Relaxed structures: Li2SiS3

In Li2SiS3, a fraction x of the Si atoms was replaced by Sn. Every composition used one cell of 12 atoms with 2 of these sites, and the atoms and the lattice relaxed.

Li2SiS3 (Cc), relaxed in HSE06 (VASP):
{"group": "Cc", "cell": {"a": 6.491, "b": 11.875, "c": 6.219, "beta": 103.65}, "sites": [["Li", "4a", 0.0083, 0.093, 0.0031], ["Li", "4a", 0.4901, 0.2499, 0.998], ["S", "4a", 0.0995, 0.4336, 0.3365], ["S", "4a", 0.112, 0.2749, 0.8864], ["S", "4a", 0.1442, 0.0809, 0.398], ["Si", "4a", 0.4716, 0.0811, 0.4756]]}

Li2SiS3 (Cc), relaxed in PBEsol (VASP):
{"group": "Cc", "cell": {"a": 6.419, "b": 11.882, "c": 6.174, "beta": 103.01}, "sites": [["Li", "4a", 0.0065, 0.094, 0.0044], ["Li", "4a", 0.4917, 0.2475, 0.9953], ["S", "4a", 0.1027, 0.4331, 0.3379], ["S", "4a", 0.1134, 0.2737, 0.8838], ["S", "4a", 0.14, 0.0809, 0.4006], ["Si", "4a", 0.4714, 0.0817, 0.4756]]}

Li4SnSiS6 (P1), relaxed in PBEsol (VASP):
12
Lattice="3.3021 -5.947 0.0931 3.3122 5.9532 0.1194 -1.8794 0.0116 6.1709" pbc="T T T"
Li 3.418 2.964 0.119
Sn 3.503 -0.962 0.269
S 2.299 -2.891 0.849
S 5.752 -0.954 0.925
S 2.261 1.002 1.128
Li 2.391 -3.022 3.191
Li 2.294 4.864 3.215
Si 2.439 1.039 3.323
S 4.437 0.967 3.902
S 1.354 2.721 3.928
S 1.385 -0.784 3.965
Li 1.428 -4.848 6.184

Li4SnSiS6 (P1), relaxed in r2SCAN (VASP):
12
Lattice="3.3295 -5.9588 0.0829 3.3407 5.9655 0.1042 -1.9201 0.0088 6.2062" pbc="T T T"
Sn 3.527 -0.964 0.255
S 2.319 -2.888 0.825
S 5.771 -0.961 0.916
S 2.29 0.998 1.131
Li 2.404 -3.048 3.178
Li 2.305 4.886 3.229
Si 2.449 1.043 3.329
S 4.44 0.973 3.915
S 1.363 2.72 3.925
S 1.393 -0.776 3.984
Li 1.414 -4.87 6.226
Li 1.525 2.982 6.302

Li2SnS3 (Cc), relaxed in HSE06 (VASP):
{"group": "Cc", "cell": {"a": 6.872, "b": 12.011, "c": 6.759, "beta": 107.8}, "sites": [["Li", "4a", 0.0093, 0.0861, 0.0025], ["Li", "4a", 0.4881, 0.2542, 0.0018], ["S", "4a", 0.115, 0.4206, 0.3627], ["S", "4a", 0.1176, 0.0827, 0.3775], ["S", "4a", 0.1206, 0.2546, 0.8732], ["Sn", "4a", 0.4752, 0.0889, 0.4799]]}

Li2SnS3 (Cc), relaxed in PBEsol (VASP):
{"group": "Cc", "cell": {"a": 6.814, "b": 11.947, "c": 6.734, "beta": 107.73}, "sites": [["Li", "4a", 0.0076, 0.0874, 0.0029], ["Li", "4a", 0.4891, 0.2539, 0.002], ["S", "4a", 0.1135, 0.0821, 0.377], ["S", "4a", 0.1179, 0.4184, 0.3651], ["S", "4a", 0.1223, 0.2534, 0.871], ["Sn", "4a", 0.4753, 0.0889, 0.4795]]}

Li2SnS3 (Cc), relaxed in r2SCAN (VASP):
{"group": "Cc", "cell": {"a": 6.871, "b": 11.994, "c": 6.765, "beta": 108.01}, "sites": [["Li", "4a", 0.0072, 0.0856, 0.0006], ["Li", "4a", 0.4878, 0.253, 0.0011], ["S", "4a", 0.1168, 0.0833, 0.3769], ["S", "4a", 0.1171, 0.4199, 0.3655], ["S", "4a", 0.121, 0.2536, 0.8726], ["Sn", "4a", 0.4759, 0.0896, 0.481]]}
